Relaxed structures: PbO

One point defect at a time was put into PbO: O vacancy; Pb vacancy; Cu interstitial. The perfect cell has 32 atoms. Its lattice was held, and the atoms relaxed.

A neutral O vacancy in PbO (Pbcm), 32-atom cell, relaxed in rVV10:
31
Lattice="-5.9162 -5.5661 -4.8513 5.9162 5.5661 -4.8513 5.9162 -5.5661 4.8513" pbc="T T T"
O 0.843 0.476 -8.454
O 0.864 -3.288 -6.064
Pb -1.366 -2.795 -6.064
Pb 1.43 0.096 -6.064
Pb 1.407 -2.852 -3.665
Pb 7.289 -2.842 -3.68
O -0.813 -2.297 -3.681
Pb 4.535 -0.032 -3.654
O 0.843 0.476 -3.674
Pb -1.381 -5.598 -3.623
O 0.858 -5.09 -3.64
O 5.066 -2.295 -3.646
O 6.774 0.476 -3.637
Pb 7.323 2.714 -3.612
O 5.103 3.269 -3.596
Pb 4.555 -5.621 -3.531
O 0.796 -8.892 -1.213
Pb -1.395 -8.295 -1.213
O -0.842 -6.061 -1.213
O 5.067 -6.054 -1.213
Pb 1.363 -5.494 -1.213
O 0.849 -3.246 -1.213
O 6.784 -3.237 -1.213
Pb 4.546 -2.696 -1.213
Pb -1.343 -2.554 -1.213
O 5.079 -0.458 -1.213
Pb 1.143 -0.077 -1.213
Pb 7.301 0.016 -1.213
Pb 4.555 -5.621 1.106
O 5.066 -2.295 1.22
Pb 7.289 -2.842 1.254

A neutral Pb vacancy in PbO (Pbcm), 32-atom cell, relaxed in rVV10:
31
Lattice="-5.9162 -5.5661 -4.8513 5.9162 5.5661 -4.8513 5.9162 -5.5661 4.8513" pbc="T T T"
O 0.815 0.246 -8.484
O 0.7 -3.245 -6.064
Pb -1.677 -2.895 -6.064
Pb 1.345 -2.564 -3.895
O -0.922 -2.284 -3.756
O 6.934 0.535 -3.782
Pb 4.5 -5.599 -3.7
Pb 4.702 -0.102 -3.703
Pb -1.214 -5.668 -3.574
O 5.232 -2.327 -3.644
O 0.815 0.246 -3.644
O 1.018 -5.031 -3.495
Pb 7.424 -3.15 -3.46
O 4.994 3.282 -3.521
Pb 7.261 3.002 -3.382
O 0.992 -8.942 -1.213
Pb -1.136 -8.359 -1.213
O -0.568 -6.076 -1.213
O 3.436 -6.067 -1.213
Pb 1.462 -5.237 -1.213
O 0.986 -3.094 -1.213
Pb -1.299 -2.774 -1.213
O 6.85 -2.811 -1.213
Pb 4.634 -2.645 -1.213
O 5.073 -0.334 -1.213
Pb 1.419 -0.056 -1.213
Pb 7.325 0.028 -1.213
Pb 7.424 -3.15 1.034
O 5.232 -2.327 1.218
Pb 4.5 -5.599 1.274
O 5.026 -6.114 3.638

A neutral Cu interstitial in PbO (Pbcm), 32-atom cell, relaxed in rVV10:
33
Lattice="-5.9162 -5.5661 -4.8513 5.9162 5.5661 -4.8513 5.9162 -5.5661 4.8513" pbc="T T T"
O 0.858 0.416 -8.491
Pb -1.518 -2.757 -6.074
Cu 2.18 -2.483 -6.142
Pb 1.356 0.056 -6.073
Pb 4.388 2.813 -6.082
O 0.6 -3.539 -5.964
Pb 4.526 -0.161 -3.695
Pb -1.383 -5.739 -3.589
Pb 4.536 -5.659 -3.649
O 0.859 -5.239 -3.587
Pb 7.319 -2.901 -3.608
O -0.936 -2.371 -3.603
O 5.079 -2.406 -3.637
O 0.861 0.409 -3.627
O 6.755 0.372 -3.631
O 5 3.191 -3.637
Pb 1.273 -2.957 -3.487
O 1.009 -8.883 -1.212
Pb -1.211 -8.447 -1.216
O -0.766 -6.202 -1.198
O 5.071 -6.099 -1.202
Pb 1.418 -5.68 -1.222
O 0.675 -3.44 -1.211
O 6.711 -3.269 -1.213
Pb 4.478 -2.815 -1.221
O 4.974 -0.587 -1.205
Pb 7.21 -0.137 -1.226
Pb 1.408 -0.039 -1.226
Pb 1.277 -2.938 0.998
Pb 4.536 -5.654 1.207
Pb 7.326 -2.902 1.168
O 5.091 -2.415 1.222
O 5.074 -6.108 3.65
